Orthorhombic Ca2ScNbO6 from first principles

Ca2ScNbO6 was built from Sr2ScNbO6 (Pmm2; itself made from BaTiO3 by substitution) by replacing Sr by Ca.

Method
The geometry is from PBEsol (VASP, 520 eV cutoff) under symmetry constraints. Values from the machine-learned potential MACE-MPA-0 follow a separate relaxation.

Computing times, on virtual CPUs of a shared server
Method | k-points | One run
PBEsol (VASP) | 6×3×6 | 2.8 min on 1 CPU
MACE-MPA-0 | n/a | under 1 s on 1 CPU
One run is the wall time to compute the 10-atom cell from scratch, at fixed geometry with those k-points, plus any analysis of its bands, orbitals and charges, which differs between methods.

A machine-learned potential finds that this structure, once disturbed, distorts and gains at least 69 meV per atom.

Structure
data_Ca2ScNbO6
_symmetry_space_group_name_H-M 'Pmm2'
_symmetry_Int_Tables_number 25
_cell_length_a 3.947
_cell_length_b 7.915
_cell_length_c 4.192
_cell_angle_alpha 90
_cell_angle_beta 90
_cell_angle_gamma 90
loop_
_atom_site_label
_atom_site_fract_x
_atom_site_fract_y
_atom_site_fract_z
O1 0.5 0 0.0025
O2 0 0.2395 0.9946
O3 0 0 0.4761
O4 0.5 0.5 0.9497
O5 0 0.5 0.4206
Sc1 0 0.5 0.8912
Ca1 0.5 0.2843 0.3183
Nb1 0 0 0.9141

Ca has 6 O at 2.30 to 2.64 Å; Sc has 6 O at 1.97 to 2.22 Å; Nb has 6 O at 1.84 to 2.36 Å.

Stability
At 0 K, MACE-MPA-0 finds it unstable, with imaginary vibration in a supercell of 40 atoms (down to 154i cm⁻¹).

Properties
Method | Band gap (eV) | Formation energy (eV/atom) | Volume per atom (Å³) | Bulk modulus (GPa)
PBEsol | 2.44 | −3.124 | 13.09 | n/a
MACE-MPA-0 | n/a | −3.126 | 13.92 | 83

In PBEsol the gap is indirect; the valence edge is mainly O p; the conduction edge is mainly Nb d.

Experiment
A sample of this composition has been made, with a cell that fits P21/c (Barnes et al., 2006).